Relaxed structures: InGaZnO4

Films of InGaZnO4 with (11-20) faces were cut to different thicknesses. Each has the bulk's composition, and bare surfaces. Indices refer to the conventional cell of the ordered crystal (R3m). The in-plane lattice was held at the bulk's, and all atoms relaxed.

The (11-20) surface of InGaZnO4 (R3m), 5.0 Å film, relaxed in r2SCAN (VASP):
21
Lattice="8.8148 0.0006 0 -1.25 5.611 0 0 0 16.3181" pbc="T T F"
O 0.909 1.319 6.393
O 4.605 1.905 6.462
O 2.51 3.683 6.519
O 6.845 4.218 6.525
Ga 2.726 1.858 6.637
In -0.479 2.82 6.586
Zn 4.942 3.795 6.671
O 2.866 0.716 8.159
Zn 5.46 1.225 8.159
O 7.458 1.561 8.159
O 0.312 4.027 8.159
Ga 2.26 4.533 8.159
O 4.273 4.888 8.159
In -1.163 5.58 8.159
Zn 4.942 3.795 9.648
Ga 2.726 1.858 9.681
In -0.479 2.82 9.732
O 2.51 3.683 9.799
O 6.845 4.218 9.793
O 0.909 1.319 9.925
O 4.605 1.905 9.856

The (11-20) surface of InGaZnO4 (R3m), 6.6 Å film, relaxed in r2SCAN (VASP):
28
Lattice="8.8148 0.0006 0 -1.25 5.611 0 0 0 17.9772" pbc="T T F"
O 0.961 1.161 6.39
O 4.516 2.025 6.382
O 6.993 4.201 6.491
O 2.01 3.563 6.552
Ga 2.696 1.818 6.658
In -0.193 2.91 6.727
Zn 5.179 3.759 6.764
In 8.801 0.009 8.019
Zn 5.445 1.192 8.015
O 7.384 1.645 8.076
Ga 2.191 4.5 8.138
O 4.191 4.796 8.083
O 3.152 0.757 8.213
O 0.25 4.139 8.434
O 0.875 1.334 9.543
Ga 2.816 1.695 9.839
O 2.527 3.562 9.765
O 4.816 1.99 9.894
O 6.759 4.451 9.901
In 8.176 2.815 9.958
Zn 4.82 3.997 9.962
Zn 5.804 0.954 11.213
In 0.432 0.105 11.251
Ga 2.071 4.623 11.319
O 2.635 0.758 11.425
O 7.618 1.396 11.486
O 0.336 3.966 11.587
O 3.891 4.83 11.595

The (11-20) surface of InGaZnO4 (R3m), 8.3 Å film, relaxed in r2SCAN (VASP):
35
Lattice="8.8148 0.0006 0 -1.25 5.611 0 0 0 19.6363" pbc="T T F"
O 0.97 1.157 6.404
O 4.537 2.02 6.426
O 2.036 3.56 6.529
O 7.012 4.218 6.505
Ga 2.713 1.818 6.649
In -0.184 2.91 6.647
Zn 5.2 3.774 6.753
O 4.146 4.817 8.024
In 0.07 0.014 8.098
Zn 5.466 1.201 8.061
O 7.431 1.63 8.054
Ga 2.18 4.479 8.148
O 3.043 0.726 8.208
O 0.273 4.07 8.377
O 0.852 1.263 9.818
Ga 2.784 1.656 9.818
O 4.822 2.002 9.818
In 8.075 2.791 9.818
O 2.588 3.566 9.818
Zn 4.8 4.026 9.818
O 6.706 4.501 9.818
O 0.273 4.07 11.259
O 3.043 0.726 11.428
In 0.07 0.014 11.538
Ga 2.18 4.479 11.488
Zn 5.466 1.201 11.576
O 7.431 1.63 11.582
O 4.146 4.817 11.613
Zn 5.2 3.774 12.884
Ga 2.713 1.818 12.987
In -0.184 2.91 12.99
O 2.036 3.56 13.107
O 7.012 4.218 13.131
O 0.97 1.157 13.232
O 4.537 2.02 13.211
